Crystal record: Al4Se3S (P3m1)

This crystal was modelled from In4Se3S (P3m1; itself made from InSe by substitution) by replacing In by Al.

The geometry is from PBE+D3(BJ) (our DFT code, 420 eV cutoff) under symmetry constraints. Single-point runs followed with G0W0@PBE (VASP). Values from the machine-learned potential PET-OMat-S+D3(BJ) follow a separate relaxation.

The G0W0@PBE k-mesh misses a band edge, which was reached by a step of 0.46 eV along the PBE+D3(BJ) bands. The formation energy's elemental references include the S8 molecule.

The crystal is trigonal, P3m1 (No. 156), with a = 3.685 Å, c = 16.175 Å. Its sites are S 1b (1/3, 2/3, 0.8966); Se 1b (1/3, 2/3, 0.6022), 1c (2/3, 1/3, 0.0946), 1c (2/3, 1/3, 0.4007); Al 1b (1/3, 2/3, 0.3269), 1c (2/3, 1/3, 0.8346), 1c (2/3, 1/3, 0.6760), 1b (1/3, 2/3, 0.1684).

Property | Method and value
Band gap (eV) | PBE+D3(BJ) gives 1.15, G0W0@PBE gives 2.00
Formation energy (eV/atom) | PBE+D3(BJ) gives −0.715, PET-OMat-S+D3(BJ) gives −0.708
Volume per atom (Å³) | PBE+D3(BJ) gives 23.77, PET-OMat-S+D3(BJ) gives 23.76
Bulk modulus (GPa) | PBE+D3(BJ) gives 31

In PBE+D3(BJ) the gap is indirect.

At 0 K, PBE+D3(BJ) finds a vibration that is very soft or unstable, though PBE+D3(BJ) in the program VASP finds no imaginary vibration at the zone centre.

Computing times, on virtual CPUs of a shared Intel Xeon (Granite Rapids) server
Method | k-points | One run
PBE+D3(BJ) (our DFT code) | 7×7×2 | 33 s on 1 CPU
r2SCAN+rVV10 (our DFT code) | 7×7×2 | 31 s on 1 CPU
PBE0 (PySCF) | 4×4×1 | not given
G0W0@PBE (VASP) | 3×3×1 | not given
PET-OMat-S+D3(BJ) | n/a | under 1 s on 1 CPU
One run is the wall time to compute the 8-atom cell from scratch, at fixed geometry with those k-points, plus any analysis of its bands, orbitals and charges, which differs between methods.